Relaxed structures from a DFT study of Mo on Te's site in TeO2 (P41212)

They can include metastable forms and reference structures, such as a clean host or a free molecule. Learned potentials proposed many of the starting structures, and made any amorphous part.

A periodic cell (MoO32Te15, charge +1, atomic moments summing to 0.9 μB), relaxed in r2SCAN:
48
Lattice="-9.6885 0 0 0 -9.6885 0 -4.8443 -4.8443 7.7035" pbc="T T T"
O -3.086 -6.026 0.436
O -3.122 -1.165 0.408
O -7.902 -5.987 0.48
O -8.313 -1.188 0.515
O -4.164 -8.433 1.343
O -8.986 -8.372 1.399
O -9.025 -3.625 1.389
O -4.103 -3.573 1.362
Te -2.534 -2.257 1.83
Te -2.571 -7.13 1.873
Te -7.289 -7.025 1.928
Te -7.496 -2.306 1.866
O -10.858 -10.281 2.241
O -6.184 -10.381 2.374
O -10.949 -5.543 2.379
O -6.05 -5.476 2.41
O -8.553 -11.474 3.321
O -3.635 -11.394 3.252
O -8.463 -6.552 3.318
O -3.697 -6.607 3.295
Te -9.803 -9.783 3.728
Te -5.026 -9.873 3.789
Te -9.83 -4.99 3.787
Te -4.919 -4.981 3.85
O -11.432 -8.553 4.276
O -6.561 -8.504 4.32
O -6.595 -3.722 4.285
O -11.425 -3.65 4.267
O -5.522 -11.032 5.202
O -10.327 -10.913 5.158
O -10.376 -6.121 5.187
O -5.435 -6.062 5.31
Te -7.136 -12.354 5.738
Te -11.866 -12.148 5.653
Te -11.958 -7.426 5.697
Te -7.089 -7.395 5.748
O -13.257 -9.023 6.224
O -8.41 -8.969 6.222
O -8.435 -4.216 6.185
O -13.263 -4.125 6.225
O -6.031 -13.121 7.123
O -10.803 -12.777 7.074
O -10.856 -7.931 7.141
O -5.993 -7.989 7.166
Te -9.547 -14.401 7.637
Te -14.377 -9.569 7.636
Te -9.507 -9.52 7.647
Mo -14.216 -14.221 7.673

A periodic cell (MoO32Te15, charge -2, atomic moments summing to 1.8 μB), relaxed in r2SCAN:
48
Lattice="-9.6885 0 0 0 -9.6885 0 -4.8443 -4.8443 7.7035" pbc="T T T"
Te -9.572 -4.706 0.004
Mo -9.618 -9.485 0.193
O -7.89 -5.999 0.366
O -3.126 -1.15 0.396
O -3.141 -6.034 0.451
O -7.991 -1.026 0.602
O -4.144 -3.537 1.206
O -4.196 -8.436 1.339
O -8.954 -3.564 1.388
O -8.968 -8.211 1.473
Te -2.655 -2.372 1.755
Te -2.615 -7.148 1.876
Te -7.404 -7.037 1.881
Te -7.393 -2.217 1.902
O -10.685 -10.204 2.095
O -6.113 -5.309 2.195
O -10.998 -5.529 2.419
O -6.167 -10.232 2.544
O -3.707 -11.468 3.183
O -3.784 -6.685 3.275
O -8.447 -6.362 3.304
O -8.493 -11.441 3.361
Te -9.766 -9.794 3.744
Te -5.172 -5.13 3.848
Te -9.899 -4.933 3.837
Te -4.936 -9.814 3.912
O -11.496 -8.511 4.311
O -11.597 -3.853 4.382
O -6.709 -3.713 4.387
O -6.223 -8.345 4.512
O -10.467 -10.986 4.964
O -10.338 -6.147 5.228
O -5.503 -11.009 5.282
Te -12.003 -7.357 5.698
Te -12.186 -12.377 5.755
Te -7.164 -12.304 5.81
Te -6.733 -7.081 5.868
O -8.621 -9.021 6.068
O -13.447 -8.866 6.242
O -8.573 -4.142 6.204
O -13.45 -3.999 6.285
O -5.282 -6.091 6.664
O -10.94 -12.845 7.152
O -10.986 -7.954 7.171
O -6.225 -13.072 7.29
O -6.314 -8.323 7.311
Te -9.603 -9.553 7.515
Te -9.652 -14.381 7.654

A periodic cell (MoO64Te31, charge -2, atomic moments summing to 1.8 μB), relaxed in r2SCAN:
96
Lattice="0 9.6885 -7.7035 9.6885 0 -7.7035 -9.6885 0 -7.7035" pbc="T T T"
O -1.008 9.1 -21.035
O 1.211 7.935 -19.747
Te -0.088 9.561 -19.429
O -0.777 8.409 -18.107
O 4.186 8.396 -17.878
Te -2.298 7.123 -17.414
Te 2.57 7.142 -17.351
O 1.267 5.51 -16.856
O -3.605 5.554 -16.814
O -1.128 6.643 -16.015
O 3.627 6.605 -15.888
Te -4.691 5.016 -15.378
Te 0.152 4.997 -15.437
Mo 0.146 0.113 -15.283
O -3.104 8.52 -15.03
O 6.603 8.491 -15.009
O -3.053 3.744 -14.874
O 1.709 3.713 -14.886
O 1.758 8.573 -14.866
O -7.987 8.572 -14.815
O 5.571 6.119 -14.064
O -4.156 6.168 -14.01
O 0.657 6.155 -14.049
O 0.741 1.356 -13.924
Te 7.105 7.333 -13.609
Te -2.503 7.497 -13.569
Te 2.273 2.54 -13.494
Te -2.496 2.605 -13.477
Te -7.402 7.387 -13.497
Te 2.273 7.402 -13.484
O -1.234 9.115 -13.254
O 3.569 4.266 -12.975
O -6.082 8.981 -12.987
O 3.593 8.992 -12.974
O -6.042 4.172 -12.947
O -1.231 4.218 -12.897
O 6.109 8.034 -12.174
O -3.643 3.091 -12.075
O 5.976 3.117 -12.133
O 1.139 7.853 -12.055
O -3.594 8.029 -12.129
O 1.246 3.082 -12.005
Te 4.698 4.706 -11.564
Te -4.959 9.536 -11.581
Te 4.696 9.573 -11.563
Te -4.939 4.724 -11.486
Te -0.039 4.74 -11.519
Te -0.324 9.381 -11.543
O -1.728 1.19 -11.176
O 3.122 1.14 -11.062
O -6.577 1.096 -11.039
O 7.885 5.89 -11.044
O -6.581 6.003 -11.041
O 3.076 5.981 -10.982
O -1.378 6.174 -10.913
O 4.191 3.548 -10.164
O 4.233 8.368 -10.184
O 9.06 3.48 -10.147
O -5.479 3.575 -10.145
O -0.635 3.589 -10.14
Te -2.259 2.296 -9.732
Te 2.57 2.259 -9.655
Te -7.257 2.147 -9.61
Te 7.403 2.199 -9.603
Te 2.556 7.163 -9.622
Te -1.923 7.379 -9.525
O -3.735 5.576 -9.266
O 1.299 0.649 -9.192
O 6.036 0.65 -9.186
O -3.628 0.72 -9.203
O -8.441 0.716 -9.134
O 1.149 5.639 -9.11
O -0.422 8.409 -8.82
O -1.181 1.705 -8.315
O 8.428 1.492 -8.195
O -6.037 1.721 -8.209
O 3.688 1.721 -8.22
O 3.633 6.6 -8.183
O -1.434 6.188 -8.076
Te -4.724 0.166 -7.771
Te -4.712 4.99 -7.824
Te 4.979 0.133 -7.713
Te 0.17 0.178 -7.735
Te 0.133 4.951 -7.672
O -3.095 3.674 -7.266
O 1.927 3.785 -7.211
O 0.712 1.418 -6.461
O -4.154 1.244 -6.336
O 5.589 1.257 -6.335
O 0.654 6.118 -6.275
Te -2.575 2.574 -5.83
Te 2.357 2.62 -5.8
O -1.264 4.154 -5.278
O 1.186 3.146 -4.421
Te -0.144 4.657 -3.842
O -1.875 1.14 -3.386

A periodic cell (MoO32Te15), relaxed in r2SCAN:
48
Lattice="-9.6885 0 0 0 -9.6885 0 -4.8443 -4.8443 7.7035" pbc="T T T"
Te -9.53 -4.759 0.045
Te -4.772 -9.528 0.082
Mo -9.353 -9.403 0.097
Te -4.654 -4.714 0.07
O -0.863 -0.881 0.358
O -3.046 -6.054 0.516
O -7.917 -6.024 0.642
O -7.896 -1.031 0.58
O -3.368 -1.206 0.684
O -9.015 -3.527 1.381
O -4.218 -8.378 1.483
O -9.031 -8.448 1.568
O -4.031 -3.668 1.555
Te -7.439 -2.271 1.938
Te -2.549 -7.155 1.964
Te -2.575 -2.274 1.995
Te -7.279 -7.044 2.08
O -6.078 -10.409 2.496
O -10.866 -5.576 2.456
O -6.049 -5.498 2.483
O -8.543 -11.511 3.377
O -3.627 -6.56 3.372
O -3.618 -11.427 3.468
O -8.415 -6.539 3.49
Te -10.015 -9.98 3.766
Te -5.017 -9.828 3.93
Te -9.813 -5.004 3.91
Te -4.941 -5.01 3.978
O -11.425 -3.652 4.327
O -11.545 -8.579 4.382
O -6.655 -8.595 4.379
O -6.577 -3.789 4.483
O -5.473 -6.283 5.228
O -5.509 -10.989 5.325
O -10.393 -6.127 5.293
O -10.374 -10.985 5.403
Te -11.94 -12.197 5.74
Te -11.988 -7.475 5.832
Te -7.117 -7.466 5.819
Te -7.082 -12.318 5.88
O -13.369 -4.315 6.2
O -13.229 -9.098 6.333
O -8.43 -9.001 6.362
O -8.412 -4.165 6.426
O -10.959 -12.842 7.218
O -5.885 -12.841 7.242
O -6.029 -8.181 7.167
O -10.843 -7.988 7.256

A periodic cell (MoO32Te15, charge +2), relaxed in HSE06:
48
Lattice="-9.6885 0 0 0 -9.6885 0 -4.8443 -4.8443 7.7035" pbc="T T T"
Te -9.519 -4.716 0.005
Te -4.65 -4.649 0.001
O -3.102 -6.004 0.503
O -3.155 -1.156 0.458
O -7.881 -5.958 0.554
O -8.481 -1.26 0.551
O -8.978 -8.417 1.275
O -4.164 -8.414 1.399
O -4.105 -3.565 1.428
O -9.037 -3.656 1.49
Te -2.609 -7.092 1.944
Te -7.563 -2.301 1.928
Te -2.584 -2.249 1.876
Te -7.235 -6.934 2.007
O -10.85 -10.251 2.268
O -6.215 -10.401 2.443
O -10.993 -5.541 2.466
O -6.037 -5.464 2.5
O -3.633 -11.38 3.313
O -8.492 -6.566 3.329
O -8.583 -11.454 3.382
O -3.733 -6.585 3.367
Te -9.829 -9.748 3.751
Te -5.063 -9.907 3.851
Te -9.854 -5.009 3.852
Te -4.905 -4.983 3.953
O -11.429 -8.575 4.339
O -6.611 -3.734 4.317
O -6.534 -8.471 4.392
O -11.403 -3.638 4.372
O -10.303 -10.876 5.21
O -10.389 -6.144 5.24
O -5.56 -11.055 5.262
O -5.402 -5.995 5.446
Te -11.773 -12.075 5.699
Te -7.145 -12.405 5.773
Te -11.938 -7.452 5.761
Te -7.094 -7.428 5.833
O -8.495 -4.194 6.216
O -13.257 -9.01 6.307
O -8.408 -8.946 6.278
O -13.249 -4.134 6.422
O -6.097 -13.319 7.145
O -10.797 -12.723 7.15
O -5.998 -8.001 7.248
O -10.848 -7.944 7.202
Te -9.557 -14.364 7.699
Mo -14.264 -14.268 7.696

A periodic cell (MoO32Te15, charge +1, net moment 1 μB), relaxed in HSE06:
48
Lattice="-9.6885 0 0 0 -9.6885 0 -4.8443 -4.8443 7.7035" pbc="T T T"
Mo -9.222 -9.48 0.083
O -3.061 -6.009 0.439
O -7.96 -5.977 0.518
O -8.167 -1.247 0.555
O -3.367 -1.247 0.551
O -4.152 -8.39 1.365
O -9.068 -8.332 1.395
O -4.13 -3.672 1.486
O -9.002 -3.61 1.456
Te -2.572 -7.101 1.875
Te -2.642 -2.249 1.949
Te -7.332 -6.962 1.974
Te -7.453 -2.341 2.01
O -6.211 -10.365 2.417
O -10.968 -5.535 2.447
O -6.07 -5.462 2.364
O -11 -10.366 2.511
O -3.697 -6.559 3.263
O -8.582 -11.443 3.352
O -3.763 -11.429 3.356
O -8.469 -6.468 3.369
Te -9.852 -9.799 3.846
Te -5.071 -9.814 3.81
Te -4.933 -4.987 3.803
Te -9.873 -4.963 3.854
O -6.62 -3.64 4.217
O -6.62 -8.492 4.348
O -11.416 -8.533 4.386
O -11.47 -3.606 4.357
O -5.467 -6.141 5.145
O -5.611 -10.903 5.235
O -10.307 -10.907 5.305
O -10.401 -6.084 5.251
Te -11.891 -12.091 5.723
Te -7.07 -12.33 5.751
Te -11.946 -7.426 5.795
Te -7.065 -7.36 5.778
O -8.476 -4.14 6.241
O -13.446 -13.64 6.296
O -13.239 -8.991 6.298
O -8.407 -8.904 6.302
O -10.93 -12.772 7.168
O -10.849 -7.93 7.227
O -5.945 -7.936 7.172
O -6.01 -4.859 7.53
Te -9.57 -14.353 7.676
Te -14.382 -9.502 7.693
Te -9.499 -9.511 7.686

A periodic cell (MoO32Te15), relaxed in HSE06:
48
Lattice="-9.6885 0 0 0 -9.6885 0 -4.8443 -4.8443 7.7035" pbc="T T T"
O -8.001 -6.111 0.489
O -3.161 -5.992 0.457
O -3.34 -1.181 0.537
O -8.01 -1.047 0.452
O -9 -3.573 1.274
O -4.149 -3.578 1.338
O -4.238 -8.388 1.365
O -9.157 -8.535 1.475
Te -7.492 -2.22 1.818
Te -2.647 -7.125 1.873
Te -2.636 -2.257 1.886
Te -7.36 -7.076 1.961
O -6.138 -5.543 2.297
O -6.15 -10.361 2.382
O -10.971 -5.56 2.414
O -11.128 -10.326 2.48
O -8.64 -11.408 3.21
O -3.75 -11.48 3.32
O -3.733 -6.696 3.32
O -8.497 -6.571 3.366
Te -9.865 -9.795 3.726
Te -5.004 -9.878 3.773
Te -9.864 -4.986 3.795
Te -5.136 -5.175 3.925
O -11.372 -3.572 4.225
O -11.394 -8.475 4.335
O -6.573 -8.455 4.251
O -6.662 -3.711 4.338
O -10.353 -10.89 5.213
O -5.582 -10.923 5.201
O -10.433 -6.027 5.241
Te -11.871 -12.136 5.63
Te -11.984 -7.409 5.737
Te -7.121 -7.446 5.722
Te -7.106 -12.301 5.766
O -13.223 -9.052 6.225
O -8.508 -8.857 6.164
O -13.29 -4.18 6.157
O -8.376 -4.165 6.325
O -6.042 -8.212 7.021
O -10.86 -12.763 7.061
O -5.877 -12.755 7.119
O -10.896 -7.906 7.179
O -5.707 -5.695 7.341
Mo -14.242 -14.195 7.602
Te -14.357 -9.608 7.621
Te -9.546 -9.484 7.641
Te -9.592 -14.363 7.659

A periodic cell (MoO32Te15, charge -1, net moment 1 μB), relaxed in HSE06:
48
Lattice="-9.6885 0 0 0 -9.6885 0 -4.8443 -4.8443 7.7035" pbc="T T T"
Te -4.77 -4.671 0.021
O -7.95 -6.029 0.446
O -3.188 -5.948 0.509
O -3.286 -1.174 0.453
O -7.983 -1.047 0.5
O -9.012 -3.566 1.301
O -4.178 -3.504 1.327
O -4.188 -8.403 1.351
O -9.009 -8.32 1.515
Te -7.464 -2.233 1.834
Te -2.61 -2.23 1.821
Te -7.433 -7.106 1.917
Te -2.612 -7.121 1.873
O -6.082 -5.456 2.209
O -10.926 -10.284 2.256
O -6.106 -10.381 2.395
O -10.931 -5.564 2.415
O -8.577 -11.419 3.252
O -3.632 -11.35 3.278
O -3.696 -6.7 3.316
O -8.425 -6.473 3.38
Te -9.845 -9.826 3.726
Te -5.001 -9.859 3.807
Te -9.861 -4.971 3.825
Te -5.179 -5.199 3.893
O -11.454 -8.516 4.306
O -11.43 -3.677 4.283
O -6.689 -3.735 4.344
O -6.643 -8.61 4.365
O -10.396 -10.932 5.117
O -5.487 -11.021 5.181
O -10.39 -6.105 5.229
Te -12.001 -12.263 5.686
Te -11.997 -7.411 5.702
Te -7.097 -12.299 5.761
Te -7.206 -7.529 5.783
O -13.361 -8.97 6.211
O -8.59 -8.878 6.209
O -13.176 -4.087 6.254
O -8.445 -4.136 6.271
O -10.824 -12.716 7.093
O -5.654 -5.726 7.102
O -5.967 -12.759 7.177
O -6.191 -8.254 7.163
O -10.969 -7.96 7.172
Te -9.619 -14.322 7.641
Mo -14.293 -14.241 7.678
Te -14.369 -9.613 7.659

A periodic cell (MoO32Te15, charge -2, net moment 2 μB), relaxed in HSE06:
48
Lattice="-9.6885 0 0 0 -9.6885 0 -4.8443 -4.8443 7.7035" pbc="T T T"
Mo -9.579 -9.506 0.199
O -7.898 -5.978 0.386
O -3.142 -1.14 0.406
O -3.172 -6.014 0.47
O -8.016 -1.024 0.638
O -4.14 -3.512 1.216
O -4.205 -8.435 1.337
O -8.974 -8.211 1.442
O -8.974 -3.551 1.373
Te -2.652 -2.337 1.764
Te -2.643 -7.135 1.872
Te -7.414 -7.018 1.879
Te -7.43 -2.221 1.927
O -10.692 -10.224 2.085
O -6.123 -5.344 2.188
O -10.993 -5.549 2.422
O -6.165 -10.292 2.56
O -3.659 -11.428 3.196
O -3.779 -6.684 3.278
O -8.457 -6.377 3.303
O -8.524 -11.438 3.363
Te -9.798 -9.807 3.733
Te -9.905 -4.961 3.829
Te -4.957 -9.823 3.918
Te -5.221 -5.159 3.861
O -11.485 -8.503 4.283
O -11.57 -3.839 4.375
O -6.716 -3.702 4.365
O -6.22 -8.354 4.519
O -10.507 -10.955 4.968
O -10.363 -6.147 5.218
O -5.484 -11.018 5.277
Te -11.995 -7.382 5.679
Te -12.17 -12.411 5.758
Te -7.139 -12.316 5.817
Te -6.748 -7.118 5.885
O -8.605 -8.968 6.093
O -13.426 -8.884 6.239
O -8.561 -4.144 6.213
O -13.383 -4.061 6.318
O -5.335 -6.062 6.644
O -10.913 -12.841 7.129
O -10.987 -7.951 7.149
O -6.176 -13.015 7.25
O -6.285 -8.325 7.306
Te -9.584 -9.511 7.526
Te -9.633 -14.371 7.648
Te -14.396 -9.545 7.701

A periodic cell (MoO32Te15, charge -2), relaxed in HSE06:
48
Lattice="-9.6885 0 0 0 -9.6885 0 -4.8443 -4.8443 7.7035" pbc="T T T"
Mo -9.438 -9.503 0.017
O -1.293 -8.827 0.126
O -7.984 -6.208 0.397
O -3.118 -5.992 0.432
O -7.996 -1.228 0.418
O -3.15 -1.203 0.431
O -4.178 -8.411 1.286
O -4.151 -3.534 1.274
O -8.882 -3.72 1.368
O -8.767 -8.673 1.505
Te -2.686 -7.088 1.894
Te -7.332 -7.04 1.934
Te -7.444 -2.272 1.866
Te -2.666 -2.304 1.881
O -6.202 -5.37 2.153
O -11.052 -10.313 2.434
O -11.01 -5.479 2.429
O -6.281 -10.202 2.555
O -8.768 -11.454 3.079
O -3.8 -11.42 3.233
O -3.845 -6.597 3.25
O -8.545 -6.509 3.263
Te -9.822 -9.838 3.736
Te -4.987 -9.707 3.798
Te -9.87 -4.965 3.811
Te -5.339 -4.944 3.835
O -6.819 -3.483 4.013
O -11.452 -8.537 4.375
O -11.503 -3.657 4.354
O -6.196 -8.185 4.521
O -10.371 -10.946 5.185
O -5.476 -10.806 5.227
O -10.431 -6.077 5.209
Te -7.077 -12.129 5.645
Te -11.919 -12.12 5.688
Te -12.013 -7.401 5.737
Te -6.773 -7.123 5.98
O -8.521 -8.793 6.126
O -8.504 -4.17 6.149
O -13.352 -8.952 6.27
O -13.57 -13.504 6.357
O -5.209 -6.174 6.666
O -10.917 -12.839 7.097
O -10.946 -7.935 7.171
O -6.243 -8.353 7.353
Te -9.494 -9.463 7.527
Te -9.543 -14.376 7.576
Te -14.413 -9.615 7.67

A periodic cell (MoO32Te15, charge +2), relaxed in DD-RSH-CAM:
48
Lattice="-9.6885 0 0 0 -9.6885 0 -4.8443 -4.8443 7.7035" pbc="T T T"
Te -4.693 -9.495 -0.001
Te -9.495 -4.696 0.002
Te -4.63 -4.629 0.001
O -3.116 -5.962 0.541
O -3.168 -1.122 0.489
O -7.883 -5.928 0.583
O -8.518 -1.239 0.579
O -8.991 -8.392 1.257
O -4.146 -8.379 1.366
O -4.102 -3.532 1.396
O -9.034 -3.637 1.465
Te -2.626 -7.061 1.944
Te -7.6 -2.28 1.92
Te -2.616 -2.226 1.874
Te -7.251 -6.903 2.013
O -10.88 -10.259 2.304
O -6.247 -10.417 2.472
O -11.011 -5.547 2.494
O -6.058 -5.474 2.529
O -3.668 -11.374 3.288
O -3.75 -6.565 3.338
O -8.51 -6.547 3.306
O -8.612 -11.446 3.353
Te -9.851 -9.764 3.752
Te -5.093 -9.936 3.851
Te -9.872 -5.027 3.852
Te -4.922 -5.005 3.952
O -6.602 -3.763 4.346
O -11.409 -8.592 4.367
O -6.528 -8.504 4.418
O -11.385 -3.656 4.396
O -5.577 -11.086 5.232
O -10.313 -10.897 5.181
O -10.396 -6.162 5.213
O -5.41 -6.024 5.41
Te -11.742 -12.092 5.693
Te -7.124 -12.442 5.781
Te -11.907 -7.47 5.762
Te -7.07 -7.459 5.834
O -8.476 -4.191 6.241
O -13.222 -8.993 6.34
O -8.375 -8.943 6.309
O -13.224 -4.147 6.44
O -6.076 -13.356 7.117
O -10.767 -12.726 7.122
O -10.806 -7.958 7.163
O -5.964 -8.014 7.217
Mo -14.243 -14.246 7.696

A periodic cell (MoO32Te15, charge +1, net moment 1 μB), relaxed in DD-RSH-CAM:
48
Lattice="-9.6885 0 0 0 -9.6885 0 -4.8443 -4.8443 7.7035" pbc="T T T"
Mo -9.177 -9.482 0.087
O -3.09 -5.952 0.478
O -7.957 -5.947 0.545
O -8.136 -1.247 0.581
O -3.36 -1.185 0.574
O -4.149 -8.347 1.342
O -9.044 -8.325 1.376
O -8.997 -3.587 1.421
O -4.15 -3.619 1.457
Te -2.605 -7.057 1.87
Te -2.682 -2.223 1.939
Te -7.346 -6.928 1.979
Te -7.48 -2.333 2.015
O -6.245 -10.388 2.44
O -6.094 -5.46 2.402
O -11.04 -10.375 2.528
O -10.992 -5.54 2.471
O -3.722 -6.531 3.243
O -8.618 -11.442 3.321
O -3.792 -11.417 3.329
O -8.496 -6.457 3.34
Te -5.116 -9.854 3.812
Te -9.884 -9.822 3.831
Te -9.891 -4.978 3.849
Te -4.959 -5.01 3.821
O -6.611 -3.681 4.285
O -11.399 -8.553 4.406
O -6.62 -8.529 4.372
O -11.448 -3.626 4.373
O -5.49 -6.182 5.118
O -5.628 -10.937 5.217
O -10.413 -6.103 5.218
O -10.329 -10.926 5.268
Te -11.861 -12.111 5.712
Te -7.06 -12.351 5.771
Te -11.918 -7.445 5.789
Te -7.05 -7.398 5.777
O -13.204 -8.98 6.323
O -8.387 -8.898 6.329
O -8.457 -4.131 6.27
O -13.392 -3.986 6.306
O -10.893 -12.761 7.139
O -5.916 -7.96 7.132
O -10.817 -7.927 7.192
O -5.949 -4.902 7.526
Te -9.547 -14.319 7.683
Te -14.355 -9.482 7.683
Te -9.486 -9.475 7.689

A periodic cell (MoO32Te15), relaxed in DD-RSH-CAM:
48
Lattice="-9.6885 0 0 0 -9.6885 0 -4.8443 -4.8443 7.7035" pbc="T T T"
O -7.991 -6.077 0.522
O -3.185 -5.938 0.504
O -8.001 -1.041 0.464
O -3.34 -1.132 0.558
O -4.225 -8.352 1.335
O -8.985 -3.56 1.252
O -4.166 -3.524 1.304
O -9.167 -8.538 1.454
Te -7.514 -2.2 1.814
Te -2.665 -7.093 1.869
Te -2.669 -2.224 1.88
Te -7.367 -7.041 1.975
O -6.142 -5.56 2.331
O -6.18 -10.37 2.403
O -10.997 -5.567 2.437
O -11.159 -10.338 2.494
O -8.678 -11.392 3.166
O -3.782 -11.455 3.289
O -3.74 -6.687 3.301
O -8.523 -6.552 3.335
Te -9.897 -9.816 3.714
Te -5.036 -9.905 3.771
Te -9.892 -5.007 3.796
Te -5.131 -5.19 3.935
O -11.392 -8.505 4.348
O -6.596 -8.497 4.28
O -11.363 -3.6 4.258
O -6.65 -3.746 4.359
O -5.597 -10.956 5.171
O -10.37 -10.912 5.17
O -10.445 -6.065 5.207
Te -11.85 -12.16 5.634
Te -7.126 -7.508 5.74
Te -11.962 -7.435 5.729
Te -7.085 -12.331 5.755
O -8.472 -8.874 6.212
O -13.242 -4.163 6.194
O -13.192 -9.051 6.255
O -8.366 -4.153 6.338
O -10.815 -12.744 7.039
O -5.998 -8.217 6.999
O -5.864 -12.773 7.081
O -10.861 -7.922 7.133
O -5.68 -5.688 7.367
Mo -14.235 -14.196 7.602
Te -14.326 -9.591 7.622
Te -9.571 -14.328 7.657
Te -9.542 -9.468 7.656

A periodic cell (MoO32Te15, charge -1, net moment 1 μB), relaxed in DD-RSH-CAM:
48
Lattice="-9.6885 0 0 0 -9.6885 0 -4.8443 -4.8443 7.7035" pbc="T T T"
Te -4.747 -4.649 0.022
O -7.984 -6.033 0.482
O -3.303 -1.119 0.513
O -7.979 -1.032 0.494
O -3.205 -5.919 0.551
O -4.202 -8.367 1.337
O -9.002 -3.543 1.256
O -4.173 -3.478 1.298
O -9.011 -8.346 1.477
Te -7.493 -2.203 1.82
Te -2.628 -2.182 1.847
Te -7.469 -7.112 1.915
Te -2.645 -7.101 1.878
O -6.108 -5.497 2.245
O -6.134 -10.395 2.398
O -11.033 -10.319 2.384
O -10.959 -5.584 2.436
O -8.621 -11.396 3.204
O -3.698 -11.361 3.268
O -3.706 -6.696 3.312
O -8.473 -6.502 3.347
Te -5.03 -9.885 3.785
Te -9.879 -9.85 3.756
Te -9.887 -5.001 3.814
Te -5.2 -5.22 3.895
O -6.659 -8.626 4.347
O -11.428 -8.524 4.341
O -11.384 -3.657 4.275
O -6.681 -3.756 4.364
O -5.525 -11.021 5.146
O -10.385 -10.946 5.14
O -10.419 -6.104 5.205
Te -11.963 -12.279 5.677
Te -11.983 -7.43 5.713
Te -7.07 -12.312 5.753
Te -7.19 -7.561 5.756
O -13.292 -9 6.236
O -8.543 -8.906 6.241
O -13.125 -4.102 6.219
O -8.398 -4.119 6.319
O -10.803 -12.728 7.061
O -5.901 -12.744 7.114
O -6.1 -8.233 7.067
O -10.924 -7.953 7.136
O -5.662 -5.702 7.243
Te -9.591 -14.296 7.644
Mo -14.253 -14.209 7.632
Te -14.343 -9.594 7.645

A periodic cell (MoO32Te15, charge -2, net moment 2 μB), relaxed in DD-RSH-CAM:
48
Lattice="-9.6885 0 0 0 -9.6885 0 -4.8443 -4.8443 7.7035" pbc="T T T"
Te -9.523 -4.676 0.005
Mo -9.57 -9.489 0.198
O -7.897 -5.959 0.412
O -3.159 -1.114 0.434
O -3.183 -5.988 0.496
O -8.021 -1.012 0.656
O -4.132 -3.499 1.18
O -4.198 -8.403 1.305
O -8.964 -8.19 1.42
O -8.941 -3.535 1.354
Te -2.692 -2.325 1.757
Te -2.668 -7.109 1.872
Te -7.446 -7.002 1.884
Te -7.444 -2.196 1.926
O -10.689 -10.215 2.086
O -6.148 -5.356 2.224
O -11.035 -5.555 2.452
O -6.192 -10.286 2.599
O -3.702 -11.435 3.165
O -8.542 -11.429 3.335
O -3.803 -6.67 3.253
O -8.504 -6.354 3.263
Te -9.814 -9.827 3.719
Te -9.942 -4.978 3.829
Te -4.976 -9.848 3.927
Te -5.227 -5.171 3.857
O -11.473 -8.524 4.298
O -11.57 -3.862 4.406
O -6.707 -3.728 4.392
O -6.164 -8.364 4.567
O -10.528 -10.98 4.917
O -10.38 -6.167 5.19
O -5.509 -11.038 5.256
Te -11.973 -7.41 5.675
Te -12.155 -12.433 5.763
Te -7.127 -12.343 5.815
Te -6.689 -7.123 5.894
O -8.591 -8.999 6.111
O -8.545 -4.138 6.234
O -13.402 -8.882 6.263
O -13.36 -4.048 6.344
O -5.318 -6.064 6.662
O -10.892 -12.847 7.099
O -10.959 -7.972 7.114
O -6.164 -13.038 7.224
O -6.24 -8.315 7.301
Te -9.572 -9.509 7.523
Te -9.618 -14.344 7.648

A periodic cell (MoO32Te15, charge -2), relaxed in DD-RSH-CAM:
48
Lattice="-9.6885 0 0 0 -9.6885 0 -4.8443 -4.8443 7.7035" pbc="T T T"
O -1.202 -9.243 0.109
O -7.94 -6.157 0.395
O -3.154 -5.936 0.441
O -7.954 -1.231 0.456
O -3.255 -1.161 0.51
O -4.185 -3.527 1.248
O -8.706 -8.612 1.335
O -4.193 -8.369 1.253
O -8.829 -3.697 1.349
Te -7.323 -6.963 1.931
Te -2.712 -7.048 1.858
Te -2.777 -2.296 1.895
Te -7.46 -2.242 1.942
O -6.252 -5.314 2.191
O -11.046 -5.483 2.437
O -11.239 -10.365 2.623
O -6.388 -10.198 2.639
O -8.851 -11.433 3.024
O -3.983 -11.477 3.193
O -3.843 -6.577 3.201
O -8.589 -6.479 3.192
Te -9.923 -9.852 3.783
Te -5.02 -9.768 3.808
Te -9.918 -4.973 3.803
Te -5.362 -4.91 3.838
O -6.791 -3.469 4.105
O -11.431 -8.564 4.435
O -11.501 -3.641 4.353
O -6.111 -8.173 4.546
O -10.343 -10.968 5.221
O -5.521 -10.809 5.246
O -10.452 -6.086 5.171
Te -11.917 -12.126 5.688
Te -7.1 -12.119 5.714
Te -12.004 -7.42 5.758
Te -6.566 -7.07 5.972
O -8.517 -8.795 6.146
O -13.552 -13.473 6.245
O -8.51 -4.149 6.187
O -13.305 -8.964 6.287
O -4.913 -6.283 6.478
O -10.958 -12.859 7.075
O -10.925 -7.913 7.163
O -6.153 -8.311 7.35
Te -9.509 -9.442 7.502
Mo -14.11 -14.388 7.633
Te -9.537 -14.369 7.593
Te -14.367 -9.58 7.684
